Relaxed structures: CoCu2Al

Films of CoCu2Al with (010) faces were cut to different thicknesses. Each has the bulk's composition, and bare surfaces. Indices refer to the conventional cell of the ordered crystal (C2/m). The in-plane lattice was held at the bulk's, and all atoms relaxed.

CoCu2Al (C2/m), spin-polarized, relaxed in PBEsol:
{"group": "C2/m", "cell": {"a": 8.775, "b": 2.689, "c": 4.109, "beta": 107.42}, "sites": [["Al", "2b", 0, 0.5, 0], ["Co", "2c", 0, 0, 0.5], ["Cu", "4i", 0.2476, 0.5, 0.7447]]}

The (010) surface of CoCu2Al (C2/m), 4.0 Å film, spin-polarized, relaxed in r2SCAN:
12
Lattice="8.5329 0.0425 0 -0.6664 4.0615 0 0 0 15.6949" pbc="T T F"
Al 0 0 6.446
Cu 6.218 1.826 6.506
Cu 1.649 2.278 6.506
Co 4.266 0.021 6.661
Cu 2.078 0.258 7.847
Co -0.333 2.031 7.847
Al 3.933 2.052 7.847
Cu 5.788 3.846 7.847
Co 4.266 0.021 9.034
Al 0 0 9.249
Cu 6.218 1.826 9.189
Cu 1.649 2.278 9.189

The (010) surface of CoCu2Al (C2/m), 4.0 Å film, spin-polarized, relaxed in PBEsol (doubtful):
12
Lattice="8.5033 -0.0351 0 -0.7009 4.0492 0 0 0 15.6949" pbc="T T F"
Al 0 0 6.486
Cu 6.136 1.77 6.539
Cu 1.666 2.244 6.539
Co 4.252 -0.018 6.744
Cu 2.042 0.217 7.847
Co -0.35 2.025 7.847
Al 3.901 2.007 7.847
Cu 5.76 3.798 7.847
Co 4.252 -0.018 8.951
Al 0 0 9.209
Cu 6.136 1.77 9.156
Cu 1.666 2.244 9.156

The (010) surface of CoCu2Al (C2/m), 5.4 Å film, spin-polarized, relaxed in r2SCAN:
16
Lattice="8.5329 0.0425 0 -0.6664 4.0615 0 0 0 17.0424" pbc="T T F"
Al 0 0 6.501
Cu 1.724 2.038 6.537
Cu 6.142 2.067 6.537
Co 4.266 0.021 6.564
Cu 2.141 0.011 7.821
Cu 6.391 0.032 7.821
Co -0.333 2.031 7.823
Al 3.933 2.052 7.771
Co 4.266 0.021 9.219
Cu 1.792 2.041 9.222
Cu 6.075 2.063 9.222
Al 0 0 9.271
Cu 2.209 0.014 10.505
Co -0.333 2.031 10.479
Al 3.933 2.052 10.541
Cu 5.657 4.09 10.505

The (010) surface of CoCu2Al (C2/m), 5.4 Å film, spin-polarized, relaxed in PBEsol:
16
Lattice="8.5033 -0.0351 0 -0.7009 4.0492 0 0 0 17.0424" pbc="T T F"
Al 0 0 6.552
Cu 1.7 2.018 6.564
Cu 6.102 1.996 6.564
Co 4.252 -0.018 6.669
Cu 6.383 -0.015 7.833
Al 3.901 2.007 7.755
Cu 1.419 4.029 7.833
Co -0.35 2.025 7.854
Co 4.252 -0.018 9.189
Cu 1.781 2.027 9.21
Cu 6.021 1.987 9.21
Al 0 0 9.288
Co -0.35 2.025 10.374
Cu 6.302 -0.024 10.478
Al 3.901 2.007 10.49
Cu 1.5 4.038 10.478

The (010) surface of CoCu2Al (C2/m), 6.7 Å film, spin-polarized, relaxed in r2SCAN:
20
Lattice="8.5329 0.0425 0 -0.6664 4.0615 0 0 0 18.3898" pbc="T T F"
Al 0 0 6.423
Cu 6.127 2.019 6.5
Cu 1.74 2.085 6.5
Co 4.266 0.021 6.588
Co -0.333 2.031 7.741
Cu 2.126 0.057 7.799
Al 3.933 2.052 7.804
Cu 5.741 4.047 7.799
Al 0 0 9.195
Co 4.266 0.021 9.195
Cu 6.137 2.011 9.195
Cu 1.73 2.094 9.195
Cu 2.126 0.057 10.591
Co -0.333 2.031 10.649
Al 3.933 2.052 10.586
Cu 5.741 4.047 10.591
Co 4.266 0.021 11.802
Cu 6.127 2.019 11.89
Cu 1.74 2.085 11.89
Al 0 0 11.967

The (010) surface of CoCu2Al (C2/m), 6.7 Å film, spin-polarized, relaxed in PBEsol:
20
Lattice="8.5033 -0.0351 0 -0.7009 4.0492 0 0 0 18.3898" pbc="T T F"
Al 0 0 6.533
Cu 6.092 1.954 6.569
Cu 1.711 2.06 6.569
Co 4.252 -0.018 6.688
Cu 2.112 0.023 7.846
Co -0.35 2.025 7.828
Al 3.901 2.007 7.813
Cu 5.691 3.991 7.846
Al 0 0 9.195
Co 4.252 -0.018 9.195
Cu 6.059 1.943 9.195
Cu 1.743 2.072 9.195
Cu 2.112 0.023 10.544
Cu 5.691 3.991 10.544
Co -0.35 2.025 10.562
Al 3.901 2.007 10.577
Co 4.252 -0.018 11.702
Cu 6.092 1.954 11.82
Cu 1.711 2.06 11.82
Al 0 0 11.857

The (010) surface of CoCu2Al (C2/m), 8.1 Å film, spin-polarized, relaxed in r2SCAN:
24
Lattice="8.5329 0.0425 0 -0.6664 4.0615 0 0 0 19.7373" pbc="T T F"
Al 0 0 6.515
Co 4.266 0.021 6.502
Cu 1.785 2.012 6.535
Cu 6.082 2.092 6.535
Cu 6.397 0.067 7.82
Co -0.333 2.031 7.799
Al 3.933 2.052 7.806
Cu 1.469 4.037 7.82
Al 0 0 9.201
Co 4.266 0.021 9.221
Cu 1.796 2.048 9.197
Cu 6.07 2.056 9.197
Cu 6.396 0.038 10.54
Co -0.333 2.031 10.516
Al 3.933 2.052 10.536
Cu 1.471 4.066 10.54
Al 0 0 11.931
Co 4.266 0.021 11.938
Cu 6.069 2.027 11.918
Cu 1.798 2.077 11.918
Cu 2.149 0.04 13.202
Co -0.333 2.031 13.235
Al 3.933 2.052 13.222
Cu 5.718 4.064 13.202

The (010) surface of CoCu2Al (C2/m), 8.1 Å film, spin-polarized, relaxed in PBEsol:
24
Lattice="8.5033 -0.0351 0 -0.7009 4.0492 0 0 0 19.7373" pbc="T T F"
Al 0 0 6.527
Cu 1.717 2.022 6.564
Cu 6.085 1.992 6.564
Co 4.252 -0.018 6.689
Cu 6.388 -0.018 7.847
Co -0.35 2.025 7.808
Al 3.901 2.007 7.792
Cu 1.414 4.032 7.847
Al 0 0 9.235
Co 4.252 -0.018 9.187
Cu 1.744 2.028 9.207
Cu 6.059 1.986 9.207
Cu 6.346 -0.014 10.53
Al 3.901 2.007 10.502
Cu 1.457 4.028 10.53
Co -0.35 2.025 10.55
Al 0 0 11.945
Co 4.252 -0.018 11.929
Cu 1.786 2.025 11.89
Cu 6.016 1.99 11.89
Co -0.35 2.025 13.049
Cu 6.319 -0.02 13.173
Al 3.901 2.007 13.211
Cu 1.483 4.035 13.173
